Relaxed structures: Mn3Rh

The outermost plane of Mn on both faces of a (111) film of Mn3Rh was replaced by Fe or Ir. The film has 16 atoms in its cell. They relaxed, at the in-plane lattice that an earlier step gave it.

A (111) film of Mn3Rh, about 8 Å thick, relaxed in PBEsol:
16
Lattice="5.0233 0 0 -2.5116 4.3503 0 0 0 19.1522" pbc="T T F"
Rh 2.512 1.45 6.461
Mn 0 1.379 6.614
Mn -1.317 3.661 6.614
Mn 1.317 3.661 6.614
Mn 1.197 0.691 8.441
Mn 3.827 0.691 8.441
Mn 2.512 2.969 8.441
Rh 0 2.9 8.574
Rh 0 0 10.578
Mn -1.197 2.209 10.711
Mn 1.197 2.209 10.711
Mn 0 4.282 10.711
Mn 0 1.521 12.538
Mn -1.194 3.59 12.538
Mn 1.194 3.59 12.538
Rh 2.512 1.45 12.691

A (111) film of Mn3Rh, about 8 Å thick, with Fe for the outermost Mn, spin-polarized, relaxed in PBEsol (doubtful):
16
Lattice="5.0233 0 0 -2.5116 4.3503 0 0 0 19.2296" pbc="T T F"
Fe 0 1.436 6.541
Rh 2.512 1.45 6.475
Fe -1.268 3.632 6.541
Fe 1.268 3.632 6.541
Mn 1.253 0.723 8.469
Mn 3.77 0.723 8.469
Mn 2.512 2.903 8.469
Rh 0 2.9 8.675
Rh 0 0 10.554
Mn -1.253 2.177 10.76
Mn 1.253 2.177 10.76
Mn 0 4.347 10.76
Fe 0 1.464 12.688
Fe -1.244 3.618 12.688
Fe 1.244 3.618 12.688
Rh 2.512 1.45 12.754

A (111) film of Mn3Rh, about 8 Å thick, with Ir for the outermost Mn, relaxed in PBEsol:
16
Lattice="5.0233 0 0 -2.5116 4.3503 0 0 0 19.2296" pbc="T T F"
Ir 0 1.44 6.493
Rh 2.512 1.45 6.458
Ir -1.265 3.63 6.493
Ir 1.265 3.63 6.493
Mn 1.344 0.776 8.564
Mn 3.679 0.776 8.564
Mn 2.512 2.799 8.564
Rh 0 2.9 8.742
Rh 0 0 10.488
Mn 2.512 0.102 10.666
Mn 1.344 2.124 10.666
Mn 3.679 2.124 10.666
Ir 0 1.46 12.736
Ir -1.247 3.62 12.736
Ir 1.247 3.62 12.736
Rh 2.512 1.45 12.772
